Relaxed structures: MgAl6HfN8

In MgAl6HfN8, one Al atom in 12 (site 1 of 3) was replaced by Ga or In. All runs used one cell of 32 atoms, in which the atoms and the lattice relaxed.

MgAl6HfN8 (C2/m), relaxed in BEEF-vdW (VASP):
{"group": "C2/m", "cell": {"a": 19.363, "b": 2.966, "c": 5.096, "beta": 94.75}, "sites": [["Al", "4i", 0.1285, 0, 0.3831], ["Al", "4i", 0.1289, 0.5, 0.87], ["Al", "4i", 0.2492, 0.5, 0.2488], ["Hf", "2a", 0, 0, 0], ["Mg", "2d", 0, 0.5, 0.5], ["N", "4i", 0.0687, 0.5, 0.1893], ["N", "4i", 0.0703, 0, 0.6916], ["N", "4i", 0.1894, 0, 0.0644], ["N", "4i", 0.1896, 0.5, 0.5617]]}

Ga substituting for Al (site 1 of 3) in MgAl6HfN8 (C2/m), 1 in 12, relaxed in r2SCAN (VASP):
32
Lattice="-0.4376 -2.9521 5.0556 0.4376 -2.9519 -5.0555 9.6319 1.476 0.0218" pbc="T T T"
N 8.6 -1.448 -3.463
Al 2.743 -2.953 -3.113
N 6.202 -2.952 -2.798
Mg 0.243 -1.477 -2.529
N 3.835 -1.474 -2.208
Al 7.325 -1.475 -1.919
N 1.492 -2.954 -1.553
Al 4.926 -2.952 -1.246
Al 4.936 0 -1.248
N 8.422 0 -0.974
N 8.392 -2.952 -0.938
Al 2.54 -4.428 -0.652
Al 2.541 -1.475 -0.651
N 5.994 -4.406 -0.324
N 5.994 -1.497 -0.324
Hf 0.003 -2.953 -0.004
N 3.613 -2.951 0.336
N 3.622 -0.001 0.335
Al 7.089 -2.952 0.674
Ga 7.101 0 0.678
N 1.244 -4.429 0.954
N 1.235 -1.475 0.958
Al 4.686 -4.427 1.271
Al 4.687 -1.477 1.271
N 8.163 -1.504 1.593
Al 2.305 -2.951 1.943
N 5.786 -2.952 2.23
Mg -0.215 -1.476 2.529
N 3.398 -1.478 2.847
Al 6.888 -1.478 3.136
N 1.054 -2.95 3.503
Hf -0.436 -2.952 5.051

Ga substituting for Al (site 1 of 3) in MgAl6HfN8 (C2/m), 1 in 12, relaxed in PBEsol (VASP):
32
Lattice="-0.4395 -2.9557 5.0628 0.4396 -2.9557 -5.0628 9.6409 1.4778 0.0188" pbc="T T T"
N 8.611 -1.451 -3.472
Al 2.744 -2.957 -3.121
N 6.21 -2.956 -2.804
Mg 0.245 -1.478 -2.533
N 3.838 -1.476 -2.213
Al 7.335 -1.476 -1.922
N 1.492 -2.958 -1.555
Al 4.927 -2.956 -1.25
Al 4.941 0 -1.251
N 8.433 0 -0.977
N 8.403 -2.956 -0.941
Al 2.539 -4.434 -0.652
Al 2.54 -1.477 -0.651
N 6.002 -4.413 -0.326
N 6.003 -1.499 -0.327
Hf 0.002 -2.956 -0.005
N 3.615 -2.955 0.336
N 3.623 -0.001 0.334
Al 7.099 -2.956 0.67
Ga 7.113 0 0.677
N 1.241 -4.434 0.953
N 1.232 -1.477 0.957
Al 4.693 -4.433 1.272
Al 4.694 -1.479 1.272
N 8.172 -1.505 1.591
Al 2.304 -2.955 1.943
N 5.792 -2.956 2.232
Mg -0.216 -1.478 2.533
N 3.4 -1.48 2.849
Al 6.896 -1.479 3.14
N 1.052 -2.954 3.508
Hf -0.439 -2.956 5.058

Ga substituting for Al (site 1 of 3) in MgAl6HfN8 (C2/m), 1 in 12, relaxed in BEEF-vdW (VASP):
32
Lattice="-0.4402 -2.9759 5.096 0.4402 -2.9759 -5.096 9.7048 1.4879 0.0232" pbc="T T T"
N 8.665 -1.457 -3.488
Al 2.764 -2.977 -3.138
N 6.246 -2.976 -2.816
Mg 0.249 -1.488 -2.549
N 3.863 -1.486 -2.226
Al 7.38 -1.486 -1.934
N 1.505 -2.978 -1.566
Al 4.96 -2.976 -1.255
Al 4.974 0 -1.256
N 8.489 0 -0.984
N 8.455 -2.976 -0.945
Al 2.557 -4.465 -0.657
Al 2.558 -1.487 -0.656
N 6.037 -4.44 -0.328
N 6.038 -1.512 -0.328
Hf 0.003 -2.976 -0.005
N 3.64 -2.975 0.34
N 3.649 -0.001 0.338
Al 7.145 -2.976 0.68
Ga 7.159 0 0.686
N 1.254 -4.465 0.961
N 1.244 -1.487 0.965
Al 4.722 -4.463 1.282
Al 4.722 -1.489 1.282
N 8.225 -1.519 1.608
Al 2.324 -2.975 1.959
N 5.83 -2.976 2.25
Mg -0.216 -1.488 2.549
N 3.423 -1.49 2.869
Al 6.94 -1.49 3.162
N 1.064 -2.974 3.531
Hf -0.439 -2.976 5.091

In substituting for Al (site 1 of 3) in MgAl6HfN8 (C2/m), 1 in 12, relaxed in r2SCAN (VASP):
32
Lattice="-0.4404 -2.9788 5.0956 0.4402 -2.9793 -5.0958 9.7053 1.4899 0.0232" pbc="T T T"
N 8.717 -1.406 -3.46
Al 2.763 -2.98 -3.137
N 6.197 -2.979 -2.764
Mg 0.24 -4.468 -2.541
Mg 0.28 -1.49 -2.549
N 3.845 -1.479 -2.232
Al 7.388 -1.488 -1.934
N 1.518 -2.985 -1.561
Al 4.956 -2.978 -1.25
N 8.55 0 -1.02
N 8.461 -2.979 -0.943
Al 2.558 -4.469 -0.659
Al 2.559 -1.49 -0.658
N 5.991 -4.4 -0.355
N 5.994 -1.558 -0.356
Hf 0.02 -2.984 -0.005
N 3.625 -2.975 0.348
N 3.649 -0.003 0.339
Al 7.155 -2.979 0.687
In 7.14 0.001 0.666
N 1.265 -4.47 0.949
N 1.238 -1.488 0.96
Al 4.692 -4.455 1.287
Al 4.693 -1.502 1.287
N 8.279 -1.572 1.635
Al 2.313 -2.977 1.958
N 5.832 -2.979 2.254
N 3.406 -1.5 2.861
Al 6.948 -1.491 3.162
N 1.072 -2.973 3.536
Al 4.504 -2.979 3.819
Hf -0.419 -2.975 5.09

In substituting for Al (site 1 of 3) in MgAl6HfN8 (C2/m), 1 in 12, relaxed in PBEsol (VASP):
32
Lattice="-0.4423 -2.9815 5.1014 0.4421 -2.9819 -5.1016 9.7116 1.4911 0.0201" pbc="T T T"
N 8.726 -1.407 -3.468
Al 2.763 -2.984 -3.144
N 6.203 -2.981 -2.77
Mg 0.286 -1.492 -2.551
Mg 0.239 -4.472 -2.543
N 3.847 -1.481 -2.236
Al 7.396 -1.489 -1.937
N 1.517 -2.988 -1.562
Al 4.952 -2.981 -1.255
N 8.559 0 -1.025
N 8.47 -2.982 -0.945
Al 2.556 -4.473 -0.658
Al 2.557 -1.49 -0.657
N 5.997 -4.404 -0.358
N 6 -1.559 -0.359
Hf 0.019 -2.986 -0.005
N 3.626 -2.978 0.347
N 3.649 -0.003 0.338
Al 7.162 -2.982 0.682
In 7.15 0 0.665
N 1.262 -4.474 0.948
N 1.235 -1.49 0.96
Al 4.699 -4.46 1.288
Al 4.701 -1.503 1.288
N 8.285 -1.574 1.633
Al 2.312 -2.98 1.957
N 5.836 -2.981 2.254
N 3.408 -1.5 2.863
Al 6.954 -1.492 3.164
N 1.068 -2.975 3.541
Al 4.507 -2.982 3.823
Hf -0.423 -2.978 5.097

In substituting for Al (site 1 of 3) in MgAl6HfN8 (C2/m), 1 in 12, relaxed in BEEF-vdW (VASP):
32
Lattice="-0.4426 -3.003 5.1363 0.4423 -3.0035 -5.1366 9.7787 1.502 0.0256" pbc="T T T"
N 8.782 -1.416 -3.485
Al 2.785 -3.005 -3.161
N 6.241 -3.003 -2.781
Mg 0.241 -4.504 -2.562
Mg 0.285 -1.503 -2.569
N 3.873 -1.49 -2.25
Al 7.443 -1.5 -1.948
N 1.532 -3.009 -1.574
Al 4.992 -3.002 -1.258
N 8.618 0 -1.029
N 8.525 -3.003 -0.948
Al 2.574 -4.505 -0.664
Al 2.576 -1.501 -0.662
N 6.034 -4.433 -0.358
N 6.038 -1.573 -0.359
Hf 0.02 -3.007 -0.005
N 3.676 -0.004 0.344
N 3.652 -2.999 0.353
Al 7.213 -3.003 0.695
In 7.195 0.001 0.672
N 1.275 -4.507 0.956
N 1.247 -1.5 0.968
Al 4.728 -4.491 1.298
Al 4.729 -1.515 1.298
N 8.342 -1.587 1.651
Al 2.332 -3.001 1.974
N 5.877 -3.003 2.274
N 3.432 -1.513 2.884
Al 7.001 -1.503 3.188
N 1.082 -2.997 3.565
Al 4.539 -3.003 3.851
Hf -0.421 -2.999 5.131
